Relaxed structures: CoAl2

The amount of Ga in CoAl2 was varied, by putting it in place of one Al atom in cells of 27, 12 and 6 atoms. In each cell the atoms and the lattice relaxed.

CoAl2 (P-3m1), spin-polarized, relaxed in r2SCAN+rVV10 (VASP):
{"group": "P-3m1", "cell": {"a": 2.746, "c": 6.104}, "sites": [["Al", "2d", "1/3", "2/3", 0.6947], ["Co", "1a", 0, 0, 0]]}

Ga substituting for Al in CoAl2 (P-3m1), 5.56% Ga, spin-polarized, relaxed in PBEsol (VASP):
{"group": "R3m", "cell": {"a": 8.276, "c": 18.184}, "sites": [["Al", "3a", 0, 0, 0.2118], ["Al", "3a", 0, 0, 0.5454], ["Al", "9b", 0.1105, 0.5552, 0.6774], ["Al", "9b", 0.1108, 0.5554, 0.3435], ["Al", "9b", 0.111, 0.5555, 0.0103], ["Al", "18c", 0, 0.3332, 0.2116], ["Co", "9b", 0.2213, 0.1106, 0.7775], ["Co", "9b", 0.2213, 0.1107, 0.4446], ["Co", "9b", 0.2222, 0.1111, 0.111], ["Ga", "3a", 0, 0, 0.8801]]}

Ga substituting for Al in CoAl2 (P-3m1), 12.5% Ga, spin-polarized, relaxed in PBEsol (VASP):
{"group": "P3m1", "cell": {"a": 5.517, "c": 6.06}, "sites": [["Al", "1c", "2/3", "1/3", 0.3028], ["Al", "3d", 0.1675, 0.335, 0.3022], ["Al", "3d", 0.5, 0, 0.6984], ["Co", "1b", "1/3", "2/3", 0.9986], ["Co", "3d", 0.3315, 0.1658, 0.0012], ["Ga", "1a", 0, 0, 0.693]]}

Ga substituting for Al in CoAl2 (P-3m1), 25% Ga, spin-polarized, relaxed in PBEsol (VASP):
6
Lattice="2.7679 0 0 -1.384 2.3971 0 0 0 12.064" pbc="T T T"
Co 0 0 0.01
Al 1.384 0.799 1.828
Ga 0 1.598 4.185
Co 0 0 6.035
Al 1.384 0.799 7.855
Al 0 1.598 10.247

Ga substituting for Al in CoAl2 (P-3m1), 25% Ga, spin-polarized, relaxed in r2SCAN+rVV10 (VASP) (doubtful):
6
Lattice="2.7556 0 0 -1.3778 2.3864 0 0 0 12.1596" pbc="T T T"
Co 0 0 0.008
Al 1.378 0.795 1.857
Ga 0 1.591 4.2
Co 0 0 6.086
Al 1.378 0.795 7.938
Al 0 1.591 10.31
